Relaxed structures: Cu2GeSTe2

One point defect at a time was put into Cu2GeSTe2: Ge vacancy; Cu-on-Ge antisite. The perfect cell has 30 atoms. Its lattice was held, and the atoms relaxed.

A neutral Ge vacancy in Cu2GeSTe2 (Cm), 30-atom cell, relaxed in r2SCAN:
29
Lattice="-6.2725 -6.1256 -2.7836 -6.2725 6.1256 -2.7836 8.3633 0 -5.5672" pbc="T T T"
Cu -2.134 -1.839 -8.386
Cu -2.134 1.839 -8.386
Cu 2.079 -1.971 -8.26
Cu 2.079 1.971 -8.26
Te 2.099 -4.257 -7.064
S -6.343 0 -7.093
S 2.102 0 -7.087
Te 2.099 4.257 -7.064
Te -2.082 -4.013 -7.049
S -10.225 0 -7.03
S -1.989 0 -7.05
Te -2.082 4.013 -7.049
Ge -8.354 0 -5.806
Ge -4.214 0 -5.79
Ge 0.028 0 -5.767
Ge 4.184 0 -5.836
Cu -4.125 -4.322 -5.563
Cu 0.046 -4.233 -5.597
Cu 0.046 4.233 -5.597
Cu -4.125 4.322 -5.563
Te -8.355 -2.103 -4.217
Te -4.232 -2.124 -4.23
Te 0.014 -2.083 -4.173
Te -8.355 2.103 -4.217
Te -4.232 2.124 -4.23
Te 0.014 2.083 -4.173
Cu -2.147 -1.838 -2.788
Cu -2.147 1.838 -2.788
S -2.331 0 -1.509

A neutral Ge vacancy in Cu2GeSTe2 (Cm), 30-atom cell, relaxed in PBEsol:
29
Lattice="-6.2471 -6.0869 -2.7454 -6.2471 6.0869 -2.7454 8.3294 0 -5.4907" pbc="T T T"
Cu -2.134 -1.827 -8.277
Cu -2.134 1.827 -8.277
Cu 2.078 -1.954 -8.142
Cu 2.078 1.954 -8.142
Te 2.083 -4.255 -6.991
S -6.321 0 -7.024
S -2.007 0 -6.979
S 2.109 0 -7.013
Te 2.083 4.255 -6.991
Te -2.083 -3.97 -6.933
S -10.24 0 -6.905
Te -2.083 3.97 -6.933
Ge 4.176 0 -5.759
Ge -8.323 0 -5.72
Ge -4.192 0 -5.74
Ge 0.03 0 -5.708
Cu -4.116 -4.312 -5.475
Cu 0.044 -4.211 -5.526
Cu 0.044 4.211 -5.526
Cu -4.116 4.312 -5.475
Te -4.207 -2.125 -4.16
Te -4.207 2.125 -4.16
Te -8.319 -2.114 -4.136
Te 0.019 -2.091 -4.108
Te -8.319 2.114 -4.136
Te 0.019 2.091 -4.108
Cu -2.126 -1.811 -2.751
Cu -2.126 1.811 -2.751
S -2.261 0 -1.474

A neutral Cu-on-Ge antisite in Cu2GeSTe2 (Cm), 30-atom cell, relaxed in r2SCAN:
30
Lattice="-6.2725 -6.1256 -2.7836 -6.2725 6.1256 -2.7836 8.3633 0 -5.5672" pbc="T T T"
Cu -2.162 -1.863 -8.352
Cu -2.162 1.863 -8.352
Cu 2.099 -1.879 -8.303
Cu 2.099 1.879 -8.303
Te 2.072 -4.123 -7.057
S -6.372 0 -7.062
S -2.192 0 -7.052
Te 2.072 4.123 -7.057
Te -2.053 -4.039 -7.015
S 2.252 0 -7.042
Te -2.053 4.039 -7.015
Ge 0.022 0 -5.874
Ge -8.468 0 -5.781
Ge -4.247 0 -5.801
Ge 4.338 0 -5.834
Cu -4.148 -4.32 -5.585
Cu 0.043 -4.246 -5.553
Cu 0.043 4.246 -5.553
Cu -4.148 4.32 -5.585
Te -8.385 -2.09 -4.185
Te -4.2 -2.113 -4.24
Te 0.017 -2.059 -4.214
Te -8.385 2.09 -4.185
Te -4.2 2.113 -4.24
Te 0.017 2.059 -4.214
Cu -2.106 -1.856 -2.792
Cu -2.106 1.856 -2.792
S -2.035 0 -1.505
S 2.081 0 -1.455
Cu -0.004 0 -0.312

A neutral Cu-on-Ge antisite in Cu2GeSTe2 (Cm), 30-atom cell, relaxed in PBEsol:
30
Lattice="-6.2471 -6.0869 -2.7454 -6.2471 6.0869 -2.7454 8.3294 0 -5.4907" pbc="T T T"
Cu -2.146 -1.852 -8.235
Cu 2.091 -1.862 -8.187
Cu -2.146 1.852 -8.235
Cu 2.091 1.862 -8.187
Te 2.065 -4.093 -6.958
S -6.337 0 -6.98
S -2.177 0 -6.981
S 2.238 0 -6.96
Te 2.065 4.093 -6.958
Te -2.052 -4 -6.897
Te -2.052 4 -6.897
Ge 0.023 0 -5.824
Ge 4.336 0 -5.761
Ge -8.447 0 -5.71
Ge -4.234 0 -5.734
Cu -4.142 -4.3 -5.503
Cu 0.041 -4.228 -5.474
Cu 0.041 4.228 -5.474
Cu -4.142 4.3 -5.503
Te -4.181 -2.118 -4.165
Te 0.016 -2.06 -4.156
Te -4.181 2.118 -4.165
Te 0.016 2.06 -4.156
Te -8.346 -2.098 -4.112
Te -8.346 2.098 -4.112
Cu -2.093 -1.837 -2.755
Cu -2.093 1.837 -2.755
S -1.975 0 -1.495
S 2.012 0 -1.438
Cu -0.006 0 -0.312
